Relaxed structures: AlSiTe3

In AlSiTe3, a fraction x of the Si atoms was replaced by Ge. Every composition used one cell of 10 atoms with 2 of these sites, and the atoms and the lattice relaxed.

AlSiTe3 (C2/m), relaxed in optB86b-vdW (VASP):
{"group": "C2/m", "cell": {"a": 6.872, "b": 11.912, "c": 7.476, "beta": 107.59}, "sites": [["Al", "4g", 0, 0.167, 0], ["Si", "4i", 0.0535, 0.5, 0.1614], ["Te", "4i", 0.2263, 0, 0.2516], ["Te", "8j", 0.2387, 0.1784, 0.7497]]}

Al2SiGeTe6 (Cm), relaxed in rVV10 (our DFT code):
{"group": "Cm", "cell": {"a": 7.0, "b": 12.132, "c": 7.54, "beta": 107.78}, "sites": [["Al", "4b", 0.4989, 0.3328, 0.9969], ["Ge", "2a", 0.4464, 0, 0.8387], ["Si", "2a", 0.0565, 0.5, 0.1707], ["Te", "2a", 0.2283, 0, 0.2515], ["Te", "2a", 0.2822, 0.5, 0.7483], ["Te", "4b", 0.2341, 0.1826, 0.7484], ["Te", "4b", 0.2602, 0.3226, 0.2501]]}

Al2SiGeTe6 (Cm), relaxed in optB86b-vdW (VASP):
{"group": "Cm", "cell": {"a": 6.917, "b": 11.988, "c": 7.486, "beta": 107.66}, "sites": [["Al", "4b", 0.4992, 0.333, 0.9977], ["Ge", "2a", 0.4462, 0, 0.8378], ["Si", "2a", 0.0562, 0.5, 0.1699], ["Te", "2a", 0.2263, 0, 0.2512], ["Te", "2a", 0.2843, 0.5, 0.7484], ["Te", "4b", 0.2336, 0.1835, 0.7491], ["Te", "4b", 0.2608, 0.3217, 0.2495]]}

Al2SiGeTe6 (Cm), relaxed in LDA (CP2K):
{"group": "Cm", "cell": {"a": 6.819, "b": 11.818, "c": 7.394, "beta": 107.64}, "sites": [["Al", "4b", 0.0008, 0.1671, 0.0023], ["Ge", "2a", 0.0532, 0.5, 0.1603], ["Si", "2a", 0.4443, 0, 0.8318], ["Te", "2a", 0.218, 0, 0.2516], ["Te", "2a", 0.2742, 0.5, 0.7492], ["Te", "4b", 0.239, 0.1784, 0.7503], ["Te", "4b", 0.2653, 0.3176, 0.251]]}

AlGeTe3 (C2/m), relaxed in rVV10 (our DFT code):
{"group": "C2/m", "cell": {"a": 7.043, "b": 12.208, "c": 7.549, "beta": 107.82}, "sites": [["Al", "4g", 0, 0.1672, 0], ["Ge", "4i", 0.0565, 0.5, 0.1708], ["Te", "4i", 0.2172, 0, 0.2514], ["Te", "8j", 0.2345, 0.1827, 0.7494]]}
